Relaxed structures: LuIrAl

Biaxial strain was applied to LuIrAl in the (0001) plane. Positive strain is tensile. Indices refer to the conventional cell of the ordered crystal (P-62m). The atoms and the rest of the lattice relaxed, so that the only stress is the imposed one.

LuIrAl (P-62m), relaxed in TM (VASP):
{"group": "P-62m", "cell": {"a": 6.9, "c": 3.922}, "sites": [["Al", "3f", 0, 0.2446, 0], ["Ir", "1b", 0, 0, 0.5], ["Ir", "2c", "1/3", "2/3", 0], ["Lu", "3g", 0, 0.5868, 0.5]]}

LuIrAl (P-62m), relaxed in HSE12s+SOC (our DFT code):
{"group": "P-62m", "cell": {"a": 6.854, "c": 4.052}, "sites": [["Al", "3f", 0, 0.2407, 0], ["Ir", "1b", 0, 0, 0.5], ["Ir", "2c", "1/3", "2/3", 0], ["Lu", "3g", 0, 0.5881, 0.5]]}

LuIrAl (P-62m), relaxed in vdW-DF-C09 (SIESTA):
{"group": "P-62m", "cell": {"a": 6.932, "c": 3.901}, "sites": [["Al", "3f", 0, 0.2471, 0], ["Ir", "1b", 0, 0, 0.5], ["Ir", "2c", "1/3", "2/3", 0], ["Lu", "3g", 0, 0.5887, 0.5]]}

LuIrAl (P-62m), -1.2% biaxial strain in the (0001) plane, relaxed in r2SCAN (our DFT code):
{"group": "P-62m", "cell": {"a": 6.843, "c": 4.037}, "sites": [["Al", "3f", 0, 0.2412, 0], ["Ir", "1b", 0, 0, 0.5], ["Ir", "2c", "1/3", "2/3", 0], ["Lu", "3g", 0, 0.5869, 0.5]]}

LuIrAl (P-62m), -1.2% biaxial strain in the (0001) plane, relaxed in PBEsol (our DFT code):
{"group": "P-62m", "cell": {"a": 6.824, "c": 3.991}, "sites": [["Al", "3f", 0, 0.2435, 0], ["Ir", "1b", 0, 0, 0.5], ["Ir", "2c", "1/3", "2/3", 0], ["Lu", "3g", 0, 0.5868, 0.5]]}

LuIrAl (P-62m), -1.2% biaxial strain in the (0001) plane, relaxed in r2SCAN+SOC (our DFT code):
{"group": "P-62m", "cell": {"a": 6.82, "c": 4.05}, "sites": [["Al", "3f", 0, 0.2412, 0], ["Ir", "1b", 0, 0, 0.5], ["Ir", "2c", "1/3", "2/3", 0], ["Lu", "3g", 0, 0.5868, 0.5]]}

LuIrAl (P-62m), -1.2% biaxial strain in the (0001) plane, relaxed in HSE12s+SOC (our DFT code):
{"group": "P-62m", "cell": {"a": 6.77, "c": 4.129}, "sites": [["Al", "3f", 0, 0.2389, 0], ["Ir", "1b", 0, 0, 0.5], ["Ir", "2c", "1/3", "2/3", 0], ["Lu", "3g", 0, 0.587, 0.5]]}

LuIrAl (P-62m), -2.4% biaxial strain in the (0001) plane, relaxed in r2SCAN (our DFT code):
{"group": "P-62m", "cell": {"a": 6.76, "c": 4.105}, "sites": [["Al", "3f", 0, 0.2398, 0], ["Ir", "1b", 0, 0, 0.5], ["Ir", "2c", "1/3", "2/3", 0], ["Lu", "3g", 0, 0.5856, 0.5]]}

LuIrAl (P-62m), -2.4% biaxial strain in the (0001) plane, relaxed in PBEsol (our DFT code):
{"group": "P-62m", "cell": {"a": 6.741, "c": 4.066}, "sites": [["Al", "3f", 0, 0.2416, 0], ["Ir", "1b", 0, 0, 0.5], ["Ir", "2c", "1/3", "2/3", 0], ["Lu", "3g", 0, 0.5855, 0.5]]}

LuIrAl (P-62m), -2.4% biaxial strain in the (0001) plane, relaxed in r2SCAN+SOC (our DFT code):
{"group": "P-62m", "cell": {"a": 6.737, "c": 4.124}, "sites": [["Al", "3f", 0, 0.2395, 0], ["Ir", "1b", 0, 0, 0.5], ["Ir", "2c", "1/3", "2/3", 0], ["Lu", "3g", 0, 0.5852, 0.5]]}

LuIrAl (P-62m), -2.4% biaxial strain in the (0001) plane, relaxed in HSE12s+SOC (our DFT code):
{"group": "P-62m", "cell": {"a": 6.688, "c": 4.203}, "sites": [["Al", "3f", 0, 0.2373, 0], ["Ir", "1b", 0, 0, 0.5], ["Ir", "2c", "1/3", "2/3", 0], ["Lu", "3g", 0, 0.5855, 0.5]]}

LuIrAl (P-62m), -3.6% biaxial strain in the (0001) plane, relaxed in r2SCAN (our DFT code):
{"group": "P-62m", "cell": {"a": 6.677, "c": 4.195}, "sites": [["Al", "3f", 0, 0.2373, 0], ["Ir", "1b", 0, 0, 0.5], ["Ir", "2c", "1/3", "2/3", 0], ["Lu", "3g", 0, 0.5846, 0.5]]}

LuIrAl (P-62m), -3.6% biaxial strain in the (0001) plane, relaxed in PBEsol (our DFT code):
{"group": "P-62m", "cell": {"a": 6.658, "c": 4.152}, "sites": [["Al", "3f", 0, 0.2392, 0], ["Ir", "1b", 0, 0, 0.5], ["Ir", "2c", "1/3", "2/3", 0], ["Lu", "3g", 0, 0.5842, 0.5]]}

LuIrAl (P-62m), -3.6% biaxial strain in the (0001) plane, relaxed in r2SCAN+SOC (our DFT code):
{"group": "P-62m", "cell": {"a": 6.654, "c": 4.202}, "sites": [["Al", "3f", 0, 0.2379, 0], ["Ir", "1b", 0, 0, 0.5], ["Ir", "2c", "1/3", "2/3", 0], ["Lu", "3g", 0, 0.5836, 0.5]]}

LuIrAl (P-62m), -3.6% biaxial strain in the (0001) plane, relaxed in TM (VASP):
{"group": "P-62m", "cell": {"a": 6.657, "c": 4.157}, "sites": [["Al", "3f", 0, 0.2378, 0], ["Ir", "1b", 0, 0, 0.5], ["Ir", "2c", "1/3", "2/3", 0], ["Lu", "3g", 0, 0.5831, 0.5]]}

LuIrAl (P-62m), -3.6% biaxial strain in the (0001) plane, relaxed in HSE06 (our DFT code):
{"group": "P-62m", "cell": {"a": 6.708, "c": 4.198}, "sites": [["Al", "3f", 0, 0.2368, 0], ["Ir", "1b", 0, 0, 0.5], ["Ir", "2c", "1/3", "2/3", 0], ["Lu", "3g", 0, 0.5864, 0.5]]}

LuIrAl (P-62m), -3.6% biaxial strain in the (0001) plane, relaxed in HSE12s+SOC (our DFT code):
{"group": "P-62m", "cell": {"a": 6.606, "c": 4.254}, "sites": [["Al", "3f", 0, 0.2371, 0], ["Ir", "1b", 0, 0, 0.5], ["Ir", "2c", "1/3", "2/3", 0], ["Lu", "3g", 0, 0.5829, 0.5]]}

LuIrAl (P-62m), -3.6% biaxial strain in the (0001) plane, relaxed in vdW-DF-C09 (SIESTA):
{"group": "P-62m", "cell": {"a": 6.683, "c": 4.13}, "sites": [["Al", "3f", 0, 0.2405, 0], ["Ir", "1b", 0, 0, 0.5], ["Ir", "2c", "1/3", "2/3", 0], ["Lu", "3g", 0, 0.5837, 0.5]]}

LuIrAl (P-62m), -3.6% biaxial strain in the (0001) plane, other dimensions held, relaxed in r2SCAN (our DFT code):
{"group": "P-62m", "cell": {"a": 6.677, "c": 3.949}, "sites": [["Al", "3f", 0, 0.2408, 0], ["Ir", "1b", 0, 0, 0.5], ["Ir", "2c", "1/3", "2/3", 0], ["Lu", "3g", 0, 0.5835, 0.5]]}

LuIrAl (P-62m), -3.6% biaxial strain in the (0001) plane, other dimensions held, relaxed in PBEsol (our DFT code):
{"group": "P-62m", "cell": {"a": 6.658, "c": 3.911}, "sites": [["Al", "3f", 0, 0.2429, 0], ["Ir", "1b", 0, 0, 0.5], ["Ir", "2c", "1/3", "2/3", 0], ["Lu", "3g", 0, 0.5838, 0.5]]}

LuIrAl (P-62m), -3.6% biaxial strain in the (0001) plane, other dimensions held, relaxed in r2SCAN+SOC (our DFT code):
{"group": "P-62m", "cell": {"a": 6.654, "c": 3.965}, "sites": [["Al", "3f", 0, 0.2407, 0], ["Ir", "1b", 0, 0, 0.5], ["Ir", "2c", "1/3", "2/3", 0], ["Lu", "3g", 0, "7/12", 0.5]]}

LuIrAl (P-62m), -3.6% biaxial strain in the (0001) plane, other dimensions held, relaxed in HSE12s+SOC (our DFT code):
{"group": "P-62m", "cell": {"a": 6.606, "c": 4.055}, "sites": [["Al", "3f", 0, 0.238, 0], ["Ir", "1b", 0, 0, 0.5], ["Ir", "2c", "1/3", "2/3", 0], ["Lu", "3g", 0, 0.583, 0.5]]}
